Relaxed structures: AuAgPd2In

In AuAgPd2In, a fraction x of the Au atoms was replaced by Ni. Every composition used one cell of 15 atoms with 3 of these sites, and the atoms and the lattice relaxed.

AuAgPd2In (Cm), relaxed in r2SCAN (VASP):
{"group": "Cm", "cell": {"a": 5.159, "b": 2.984, "c": 11.402, "beta": 98.64}, "sites": [["Ag", "2a", 0.4024, 0, 0.2073], ["Au", "2a", 0.2001, 0, 0.5998], ["In", "2a", 0.4966, 0.5, 0.9901], ["Pd", "2a", 0.0998, 0.5, 0.7994], ["Pd", "2a", 0.3011, 0.5, 0.4035]]}

AuAgPd2In (Cm), relaxed in PBEsol (VASP):
{"group": "Cm", "cell": {"a": 5.088, "b": 2.943, "c": 11.324, "beta": 98.56}, "sites": [["Ag", "2a", 0.4024, 0, 0.2069], ["Au", "2a", 0.2, 0, 0.5996], ["In", "2a", 0.4969, 0.5, 0.9911], ["Pd", "2a", 0.0996, 0.5, 0.799], ["Pd", "2a", 0.3011, 0.5, 0.4034]]}

NiAu2Ag3Pd6In3 (Cm), spin-polarized, relaxed in PBEsol (VASP):
{"group": "Cm", "cell": {"a": 5.041, "b": 8.755, "c": 11.248, "beta": 98.54}, "sites": [["Ag", "2a", 0.0705, 0, 0.2085], ["Ag", "4b", 0.0686, 0.3326, 0.2087], ["Au", "4b", 0.3671, 0.1664, 0.5998], ["In", "2a", 0.1624, 0.5, 0.9889], ["In", "4b", 0.1639, 0.167, 0.9901], ["Ni", "2a", 0.3659, 0.5, 0.5982], ["Pd", "2a", 0.2554, 0, 0.7943], ["Pd", "2a", 0.4786, 0, 0.408], ["Pd", "4b", 0.2698, 0.3376, 0.7941], ["Pd", "4b", 0.4643, 0.3382, 0.4083]]}

Ni2AuAg3Pd6In3 (Cm), spin-polarized, relaxed in PBEsol (VASP):
{"group": "Cm", "cell": {"a": 5.018, "b": 8.704, "c": 11.118, "beta": 98.62}, "sites": [["Ag", "2a", 0.2351, 0.5, 0.2111], ["Ag", "4b", 0.2376, 0.1657, 0.2109], ["Au", "2a", 0.034, 0.5, 0.6002], ["In", "2a", 0.3306, 0, 0.9883], ["In", "4b", 0.3288, 0.3339, 0.9876], ["Ni", "4b", 0.0326, 0.1672, 0.5981], ["Pd", "2a", 0.1252, 0, 0.4151], ["Pd", "2a", 0.443, 0.5, 0.7875], ["Pd", "4b", 0.1442, 0.3268, 0.4148], ["Pd", "4b", 0.4228, 0.1732, 0.7876]]}

NiAgPd2In (Cm), spin-polarized, relaxed in r2SCAN (VASP):
{"group": "Cm", "cell": {"a": 5.058, "b": 2.919, "c": 11.113, "beta": 98.69}, "sites": [["Ag", "2a", 0.4055, 0, 0.2144], ["In", "2a", 0.4943, 0.5, 0.9842], ["Ni", "2a", 0.1996, 0, 0.5988], ["Pd", "2a", 0.0923, 0.5, 0.7789], ["Pd", "2a", 0.3083, 0.5, 0.4236]]}

NiAgPd2In (Cm), spin-polarized, relaxed in PBEsol (VASP):
{"group": "Cm", "cell": {"a": 4.989, "b": 2.884, "c": 10.975, "beta": 98.65}, "sites": [["Ag", "2a", 0.0952, 0.5, 0.7863], ["In", "2a", 0.0049, 0, 0.0143], ["Ni", "2a", 0.3005, 0.5, 0.4015], ["Pd", "2a", 0.1925, 0, 0.5777], ["Pd", "2a", 0.4068, 0, 0.2202]]}
